Relaxed structures: Sc4Rh5In

Films of Sc4Rh5In with (110) faces were cut to different thicknesses. Each has the bulk's composition, and bare surfaces. The in-plane lattice was held at the bulk's, and all atoms relaxed.

The (110) surface of Sc4Rh5In (P4/mmm), 4.5 Å film, relaxed in r2SCAN:
20
Lattice="15.8863 0 0 0 4.558 0 0 0 15.2645" pbc="T T F"
In 7.943 2.279 6.255
Sc 4.872 2.279 6.442
Sc 11.015 2.279 6.442
Sc 1.628 2.279 6.489
Sc 14.258 2.279 6.489
Rh 0 0 6.693
Rh 3.21 0 6.697
Rh 6.361 0 6.72
Rh 9.525 0 6.72
Rh 12.676 0 6.697
Rh 6.361 2.279 8.545
Rh 9.525 2.279 8.545
Rh 0 2.279 8.571
Rh 3.21 2.279 8.568
Rh 12.676 2.279 8.568
Sc 1.628 0 8.776
Sc 4.872 0 8.822
Sc 11.015 0 8.822
Sc 14.258 0 8.776
In 7.943 0 9.01

The (110) surface of Sc4Rh5In (P4/mmm), 4.5 Å film, relaxed in PBEsol:
20
Lattice="15.7492 0 0 0 4.5291 0 0 0 15.2645" pbc="T T F"
In 7.875 2.265 6.256
Sc 4.824 2.265 6.44
Sc 10.925 2.265 6.44
Sc 1.613 2.265 6.49
Sc 14.136 2.265 6.49
Rh 0 0 6.708
Rh 3.184 0 6.712
Rh 6.302 0 6.731
Rh 9.447 0 6.731
Rh 12.565 0 6.712
Rh 6.302 2.265 8.533
Rh 9.447 2.265 8.533
Rh 0 2.265 8.556
Rh 3.184 2.265 8.552
Rh 12.565 2.265 8.552
Sc 1.613 0 8.774
Sc 4.824 0 8.825
Sc 10.925 0 8.825
Sc 14.136 0 8.774
In 7.875 0 9.009

The (110) surface of Sc4Rh5In (P4/mmm), 6.8 Å film, relaxed in r2SCAN:
30
Lattice="15.8863 0 0 0 4.558 0 0 0 17.529" pbc="T T F"
In 7.943 2.279 6.208
Sc 4.874 2.279 6.447
Sc 11.012 2.279 6.447
Sc 1.618 2.279 6.465
Sc 14.269 2.279 6.465
Rh 0 0 6.637
Rh 3.186 0 6.627
Rh 6.375 0 6.648
Rh 9.512 0 6.648
Rh 12.7 0 6.627
Sc 1.601 0 8.764
Sc 4.773 0 8.764
In 7.943 0 8.764
Sc 11.113 0 8.764
Sc 14.285 0 8.764
Rh 0 2.279 8.764
Rh 3.165 2.279 8.764
Rh 6.288 2.279 8.764
Rh 9.598 2.279 8.764
Rh 12.721 2.279 8.764
Rh 0 0 10.892
Rh 3.186 0 10.902
Rh 6.375 0 10.881
Rh 9.512 0 10.881
Rh 12.7 0 10.902
Sc 1.618 2.279 11.064
Sc 4.874 2.279 11.082
Sc 11.012 2.279 11.082
Sc 14.269 2.279 11.064
In 7.943 2.279 11.321

The (110) surface of Sc4Rh5In (P4/mmm), 6.8 Å film, relaxed in PBEsol:
30
Lattice="15.7492 0 0 0 4.5291 0 0 0 17.529" pbc="T T F"
In 7.875 2.265 6.227
Sc 1.602 2.265 6.481
Sc 4.827 2.265 6.46
Sc 10.922 2.265 6.46
Sc 14.147 2.265 6.481
Rh 3.156 0 6.642
Rh 12.593 0 6.642
Rh 0 0 6.653
Rh 6.312 0 6.657
Rh 9.438 0 6.657
Sc 1.587 0 8.764
Sc 4.731 0 8.764
In 7.875 0 8.764
Sc 11.019 0 8.764
Sc 14.163 0 8.764
Rh 0 2.265 8.764
Rh 3.139 2.265 8.764
Rh 6.234 2.265 8.764
Rh 9.515 2.265 8.764
Rh 12.61 2.265 8.764
Rh 0 0 10.876
Rh 3.156 0 10.887
Rh 6.312 0 10.872
Rh 9.438 0 10.872
Rh 12.593 0 10.887
Sc 1.602 2.265 11.048
Sc 14.147 2.265 11.048
Sc 4.827 2.265 11.069
Sc 10.922 2.265 11.069
In 7.875 2.265 11.302

The (110) surface of Sc4Rh5In (P4/mmm), 9.1 Å film, relaxed in r2SCAN:
40
Lattice="15.8863 0 0 0 4.558 0 0 0 19.7934" pbc="T T F"
In 7.943 2.279 6.213
Sc 4.87 2.279 6.412
Sc 11.016 2.279 6.412
Sc 1.617 2.279 6.452
Sc 14.269 2.279 6.452
Rh 0 0 6.641
Rh 3.194 0 6.641
Rh 12.693 0 6.641
Rh 6.404 0 6.687
Rh 9.482 0 6.687
Rh 0 2.279 8.716
Rh 3.175 2.279 8.708
Rh 6.308 2.279 8.708
Rh 9.578 2.279 8.708
Rh 12.711 2.279 8.708
Sc 1.601 0 8.752
Sc 4.786 0 8.75
In 7.943 0 8.845
Sc 11.101 0 8.75
Sc 14.285 0 8.752
In 7.943 2.279 10.948
Sc 1.601 2.279 11.042
Sc 4.786 2.279 11.043
Sc 11.101 2.279 11.043
Sc 14.285 2.279 11.042
Rh 0 0 11.077
Rh 3.175 0 11.085
Rh 6.308 0 11.085
Rh 9.578 0 11.085
Rh 12.711 0 11.085
Rh 6.404 2.279 13.106
Rh 9.482 2.279 13.106
Rh 0 2.279 13.152
Rh 3.194 2.279 13.152
Rh 12.693 2.279 13.152
Sc 1.617 0 13.342
Sc 14.269 0 13.342
Sc 4.87 0 13.382
Sc 11.016 0 13.382
In 7.943 0 13.58

The (110) surface of Sc4Rh5In (P4/mmm), 9.1 Å film, relaxed in PBEsol:
40
Lattice="15.7492 0 0 0 4.5291 0 0 0 19.7934" pbc="T T F"
In 7.875 2.265 6.237
Sc 4.82 2.265 6.431
Sc 10.93 2.265 6.431
Sc 1.6 2.265 6.475
Sc 14.149 2.265 6.475
Rh 0 0 6.667
Rh 3.163 0 6.666
Rh 6.341 0 6.704
Rh 9.408 0 6.704
Rh 12.587 0 6.666
Rh 0 2.265 8.721
Rh 3.147 2.265 8.713
Rh 6.251 2.265 8.705
Rh 9.498 2.265 8.705
Rh 12.602 2.265 8.713
Sc 1.587 0 8.764
Sc 4.742 0 8.762
Sc 11.007 0 8.762
Sc 14.162 0 8.764
In 7.875 0 8.855
In 7.875 2.265 10.939
Sc 1.587 2.265 11.029
Sc 4.742 2.265 11.031
Sc 11.007 2.265 11.031
Sc 14.162 2.265 11.029
Rh 0 0 11.072
Rh 3.147 0 11.08
Rh 6.251 0 11.089
Rh 9.498 0 11.089
Rh 12.602 0 11.08
Rh 0 2.265 13.126
Rh 3.163 2.265 13.127
Rh 6.341 2.265 13.089
Rh 9.408 2.265 13.089
Rh 12.587 2.265 13.127
Sc 1.6 0 13.318
Sc 14.149 0 13.318
Sc 4.82 0 13.363
Sc 10.93 0 13.363
In 7.875 0 13.556
